Relaxed structures: Cd8P15Te

A second Te atom was put on P sites at different distances from the first, in Te-doped CdP2. All runs used one cell of 24 atoms, in which the atoms and the lattice relaxed.

Cd8P15Te (P1), relaxed in r2SCAN:
24
Lattice="0.0002 5.4281 5.2653 -0.0075 -5.4877 5.3263 10.0481 0.0071 -0.007" pbc="T T T"
P 3.855 0.352 0.824
P 4.939 -1.241 1.838
P 9.975 -1.497 1.903
Cd 3.755 2.199 2.622
Cd 8.516 0.58 2.653
P 6.24 -0.373 3.414
P 1.188 -2.488 3.453
Te 1.176 3.006 3.452
P 5.057 -4.256 4.505
P 0.026 -4.001 4.53
P 5.16 1.172 4.506
P 9.922 1.22 4.752
Cd 6.565 -2.216 5.209
Cd 1.658 -0.688 5.227
Cd 6.543 3.28 5.274
Cd 1.513 5.017 5.47
P 8.797 -3.065 6.089
P 3.865 0.286 6.076
P 8.768 2.403 6.202
P 9.84 -1.323 6.844
P 5.043 -1.244 7.089
Cd 3.492 2.116 7.904
Cd 8.438 0.566 7.977
P 6.212 -0.37 8.762

Cd8P15Te (P1), relaxed in PBEsol:
24
Lattice="0.0061 5.3722 5.224 -0.0118 -5.42 5.273 9.9793 0.0165 -0.0054" pbc="T T T"
P 3.816 0.365 0.819
P 4.906 -1.234 1.817
P 9.907 -1.451 1.868
Cd 8.452 0.583 2.619
Cd 3.71 2.188 2.6
P 1.186 -2.445 3.419
P 6.21 -0.364 3.384
Te 1.149 2.959 3.423
P 5.02 -4.176 4.457
P 0.024 -3.963 4.492
P 5.123 1.193 4.459
P 9.835 1.163 4.715
Cd 6.522 -2.178 5.164
Cd 1.681 -0.681 5.176
Cd 6.505 3.25 5.235
Cd 1.522 4.951 5.405
P 8.73 -3.008 6.045
P 3.833 0.314 6.031
P 8.699 2.377 6.157
P 9.792 -1.259 6.783
P 5.012 -1.229 7.022
Cd 3.469 2.114 7.843
Cd 8.382 0.58 7.931
P 6.183 -0.36 8.692

Cd8P15Te (P1), relaxed in r2SCAN+rVV10:
24
Lattice="0.0053 5.3927 5.2356 -0.0085 -5.4541 5.2985 10.0218 0.0127 -0.0031" pbc="T T T"
P 3.839 0.352 0.821
P 4.923 -1.239 1.829
P 9.95 -1.474 1.896
Cd 8.485 0.588 2.631
Cd 3.736 2.189 2.613
P 1.185 -2.474 3.436
P 6.229 -0.369 3.39
Te 1.166 2.973 3.432
P 5.041 -4.217 4.486
P 0.027 -3.985 4.512
P 5.154 1.177 4.483
P 9.885 1.187 4.734
Cd 6.556 -2.197 5.179
Cd 1.678 -0.689 5.198
Cd 6.54 3.267 5.246
Cd 1.521 4.975 5.434
P 3.861 0.29 6.044
P 8.775 -3.033 6.063
P 8.747 2.393 6.172
P 9.825 -1.293 6.814
P 5.034 -1.242 7.053
Cd 8.412 0.573 7.947
Cd 3.48 2.103 7.864
P 6.201 -0.366 8.717

Cd4P7Te (P1), close pair, relaxed in r2SCAN:
24
Lattice="0.0146 5.4323 5.2742 -0.0411 -5.5267 5.3703 10.1379 0.0514 -0.0249" pbc="T T T"
P 3.889 0.486 0.696
P 4.845 -1.151 1.756
P -0.011 -1.47 1.883
Cd 8.488 0.59 2.338
Cd 3.873 2.349 2.468
P 6.236 -0.346 3.264
P 1.224 -2.448 3.495
Te 1.414 2.74 3.622
P 5.208 1.224 4.385
P 5.166 -4.192 4.473
P 0.118 -3.982 4.585
Te 9.132 0.664 5.096
Cd 6.759 -2.074 5.157
Cd 6.484 3.342 5.245
Cd 1.621 4.977 5.342
Cd 1.665 -0.717 5.38
P 3.938 0.356 6.005
P 8.982 -3.014 6.124
P 8.584 2.639 6.582
P 5.151 -1.166 7.008
P 0.045 -1.573 7.239
Cd 3.552 2.161 7.9
Cd 8.59 0.484 8.181
P 6.272 -0.355 8.753

Cd4P7Te (P1), close pair, relaxed in PBEsol:
24
Lattice="0.0247 5.3714 5.2333 -0.0432 -5.4638 5.3277 10.0347 0.0626 -0.0172" pbc="T T T"
P 3.836 0.505 0.71
P 4.805 -1.139 1.747
P -0.007 -1.45 1.842
Cd 8.418 0.594 2.301
Cd 3.802 2.337 2.484
P 6.207 -0.34 3.248
P 1.222 -2.408 3.463
Te 1.345 2.672 3.621
P 5.105 -4.113 4.443
P 5.172 1.239 4.353
P 0.12 -3.945 4.554
Te 9.035 0.601 5.048
Cd 6.678 -2.049 5.125
Cd 6.44 3.316 5.214
Cd 1.679 -0.704 5.32
Cd 1.632 4.908 5.28
P 3.896 0.381 5.968
P 8.879 -2.95 6.081
P 8.504 2.585 6.528
P 5.094 -1.16 6.962
P 0.059 -1.51 7.168
Cd 3.526 2.154 7.841
Cd 8.51 0.496 8.139
P 6.223 -0.35 8.7

Cd4P7Te (P1), close pair, relaxed in r2SCAN+rVV10:
24
Lattice="0.0221 5.3981 5.2351 -0.0482 -5.4965 5.3352 10.1064 0.0647 -0.0242" pbc="T T T"
P 3.869 0.499 0.679
P 4.819 -1.14 1.734
P -0.011 -1.452 1.873
Cd 8.452 0.603 2.318
Cd 3.856 2.353 2.445
P 6.216 -0.339 3.229
P 1.223 -2.433 3.475
Te 1.41 2.672 3.618
P 5.198 1.234 4.346
P 5.149 -4.148 4.44
P 0.123 -3.968 4.561
Cd 6.747 -2.056 5.11
Te 9.077 0.656 5.079
Cd 6.479 3.334 5.198
Cd 1.658 -0.702 5.346
Cd 1.632 4.927 5.297
P 3.923 0.367 5.953
P 8.955 -2.981 6.088
P 8.55 2.644 6.558
P 5.134 -1.156 6.949
P 0.057 -1.571 7.211
Cd 3.54 2.155 7.838
Cd 8.57 0.478 8.141
P 6.257 -0.347 8.685

Cd4P7Te (P1), middle pair, relaxed in r2SCAN:
24
Lattice="-0.0573 5.6554 5.29 0.0891 -5.5324 5.1629 10.3014 -0.1346 0.0286" pbc="T T T"
P 3.921 0.27 0.841
P 4.952 -1.368 1.829
P 10.316 -1.576 2.002
Cd 3.864 2.097 2.724
Cd 8.739 0.309 2.871
P 1.288 -2.687 3.324
P 6.379 -0.563 3.363
Te 1.376 3.063 3.591
P 5.156 -4.448 4.265
P 10.341 -4.307 4.369
P 5.462 1.076 4.46
P 9.949 1.416 4.942
Cd 6.581 -2.47 5.106
Cd 1.962 -1.082 5.121
Cd 6.53 3.414 5.314
Cd 1.522 5.176 5.456
P 4.077 0.182 5.921
Te 9.084 -3.088 6.169
P 8.829 2.794 6.261
P 0.416 0.329 6.447
P 5.197 -1.319 7.019
Cd 3.433 2.013 7.655
Cd 8.542 0.706 7.837
P 6.353 -0.329 8.624

Cd4P7Te (P1), middle pair, relaxed in PBEsol:
24
Lattice="-0.0483 5.5971 5.2229 0.0684 -5.4625 5.0835 10.2282 -0.1064 0.0165" pbc="T T T"
P 3.877 0.283 0.818
P 4.923 -1.354 1.794
P 10.24 -1.503 1.937
Cd 3.812 2.095 2.665
Cd 8.678 0.347 2.816
P 1.28 -2.652 3.26
P 6.35 -0.541 3.314
Te 1.334 3.037 3.503
P 5.115 -4.356 4.194
P 10.233 -4.245 4.261
P 5.406 1.105 4.378
P 9.911 1.388 4.885
Cd 6.551 -2.425 5.046
Cd 1.914 -1.099 5.092
Cd 6.484 3.366 5.231
Cd 1.522 5.125 5.349
P 4.003 0.217 5.824
Te 9.054 -2.968 6.09
P 8.769 2.781 6.156
P 0.45 0.333 6.478
P 5.133 -1.294 6.897
Cd 3.425 2.035 7.549
Cd 8.425 0.742 7.708
P 6.299 -0.318 8.497

Cd4P7Te (P1), middle pair, relaxed in r2SCAN+rVV10:
24
Lattice="-0.0469 5.627 5.2477 0.0825 -5.4966 5.1131 10.2769 -0.1184 0.032" pbc="T T T"
P 3.904 0.273 0.826
P 4.93 -1.365 1.81
P 10.295 -1.535 1.995
Cd 3.853 2.089 2.697
Cd 8.72 0.334 2.857
P 1.28 -2.671 3.303
P 6.373 -0.559 3.318
Te 1.376 3.051 3.544
P 5.138 -4.407 4.215
P 10.294 -4.26 4.348
P 5.466 1.083 4.412
P 9.939 1.42 4.917
Cd 6.567 -2.454 5.057
Cd 1.97 -1.085 5.094
Cd 6.522 3.394 5.266
Cd 1.527 5.158 5.403
P 4.068 0.196 5.856
Te 9.056 -3.014 6.14
P 8.818 2.81 6.213
P 0.442 0.333 6.428
P 5.179 -1.307 6.951
Cd 3.415 2.011 7.58
Cd 8.518 0.721 7.771
P 6.343 -0.318 8.541

Cd4P7Te (P1), far pair, relaxed in r2SCAN:
24
Lattice="0.0581 5.5352 5.2706 0.0572 -5.5637 5.2985 10.1735 0.0013 0.1087" pbc="T T T"
P 3.986 0.321 0.98
P 0.035 -1.444 1.917
P 5.113 -1.279 1.945
Cd 3.844 2.174 2.829
Cd 8.764 0.441 3.161
Te 1.316 3.287 3.232
P 1.359 -2.358 3.445
P 6.377 -0.456 3.578
Te 0.072 -4.218 4.453
P 5.145 -4.369 4.561
P 5.321 1.13 4.646
P 0.222 1.577 4.676
Cd 6.74 3.352 5.335
Cd 6.607 -2.371 5.368
Cd 1.913 4.789 5.516
Cd 1.583 -0.583 5.566
P 9.275 -1.099 5.958
P 3.965 0.249 6.195
P 9.091 2.628 6.19
P 8.815 -3.148 6.422
P 5.122 -1.285 7.222
Cd 8.467 0.556 7.662
Cd 3.68 2.161 7.953
P 6.367 -0.357 8.805

Cd4P7Te (P1), far pair, relaxed in PBEsol:
24
Lattice="0.0606 5.4799 5.1864 0.0233 -5.5174 5.224 10.0772 0.0345 0.078" pbc="T T T"
P 3.921 0.336 0.942
P 0.05 -1.413 1.859
P 5.045 -1.273 1.895
Cd 3.745 2.184 2.763
Cd 8.663 0.367 3.162
P 1.35 -2.311 3.417
P 6.292 -0.454 3.533
Te 0.049 -4.181 4.405
P 5.094 -4.298 4.493
P 5.233 1.158 4.558
P 0.235 1.541 4.586
Cd 6.672 3.311 5.237
Cd 6.543 -2.344 5.314
Cd 1.906 4.71 5.339
Cd 1.576 -0.568 5.484
P 9.16 -1.024 5.776
P 3.895 0.278 6.113
P 9 2.612 6.067
P 8.76 -3.061 6.368
P 5.045 -1.277 7.114
Cd 8.381 0.579 7.534
Cd 3.634 2.167 7.842
Te 1.232 -2.236 8.282
P 6.316 -0.356 8.669

Cd4P7Te (P1), far pair, relaxed in r2SCAN+rVV10:
24
Lattice="0.0635 5.5071 5.2197 0.048 -5.5364 5.2485 10.1435 0.0147 0.1044" pbc="T T T"
P 3.962 0.324 0.961
P 0.057 -1.414 1.898
P 5.085 -1.28 1.915
Cd 3.815 2.168 2.806
Te 1.288 3.284 3.13
Cd 8.74 0.393 3.211
P 1.362 -2.347 3.424
P 6.346 -0.461 3.539
Te 0.052 -4.198 4.423
P 5.128 -4.333 4.518
P 5.301 1.13 4.605
P 0.261 1.584 4.637
Cd 6.593 -2.366 5.33
Cd 6.733 3.335 5.275
Cd 1.918 4.761 5.414
Cd 1.57 -0.585 5.516
P 9.211 -1.061 5.864
P 3.941 0.244 6.137
P 9.084 2.649 6.12
P 8.802 -3.105 6.405
P 5.102 -1.284 7.16
Cd 8.434 0.594 7.58
Cd 3.665 2.153 7.873
P 6.357 -0.346 8.717
